Hf2Zr7C6 (P1)

Hf2Zr7C6 was derived from Hf3C2 (R-3m) by replacing 77.8% of the Hf by Nb in an ordered pattern, then replacing Nb by Zr.

How was it computed?
Our DFT code relaxed the cell in r2SCAN, with our DFT code's soft PAW datasets, plane waves to 500 eV, Gaussian smearing of 0.1 eV. That geometry also served for the hybrid HSE06 (our DFT code). A copy was also relaxed with PBEsol (our DFT code).

Computing times, on virtual CPUs of a shared AMD EPYC server
Method | k-points | One run
r2SCAN (our DFT code) | 7×7×4 | 4.8 min on 2 CPUs
r2SCAN (VASP) | 7×7×4 | not given
PBEsol (our DFT code) | 7×7×4 | 3.3 min on 1 CPU
HSE06 (our DFT code) | 7×7×4 | 3.5 min on 8 CPUs
One run is the wall time to compute the 15-atom cell from scratch, at fixed geometry with those k-points, plus any analysis of its bands, orbitals and charges, which differs between methods.

The formation energy's elemental references include diamond-cubic C. HSE06 tends to make a metal's bands too wide and its moments too large, so a GGA is often nearer to measurement. The density of states is a broadened average over interpolated bands, and can be 20% or more from the value at the Fermi level itself.

Where are the atoms?
The crystal is triclinic (P1). Its primitive cell in extended XYZ format, in Å:
15
Lattice="0.0006 -5.764 -0.0007 -4.9923 2.8825 0.0016 1.6661 -0.9619 -8.0992" pbc="T T T"
C 0.012 -1.942 -6.696
C -3.337 -1.904 -6.695
C -1.659 -4.804 -6.696
C -1.663 -4.789 -1.395
C -0.012 -1.928 -1.396
C -3.317 -1.928 -1.394
Zr 0.001 -5.762 -0.002
Zr -3.326 -0.001 0.001
Zr -3.332 1.916 -2.594
Zr -1.667 -0.955 -2.595
Zr 0.006 -3.841 -2.596
Zr -1.664 -2.882 -5.502
Zr 0.003 -0.004 -5.502
Hf -1.665 -2.882 -0.001
Hf -3.323 0.001 -5.527

What is known of its stability?
At 0 K, the machine-learned potential PET-OMAD-S finds almost no stiffness against one strain.

What does the calculation predict?
Property | r2SCAN | HSE06 | PBEsol
Formation energy (eV/atom) | −0.909 | n/a | −0.809
Volume per atom (Å³) | 15.54 | n/a | 15.10
Density of states within 0.4 eV of E_F (states/eV per atom) | 0.48 | 0.38 | 0.51

It has no band gap in r2SCAN, and the states at the Fermi level are mainly Zr d. It has none in HSE06 either.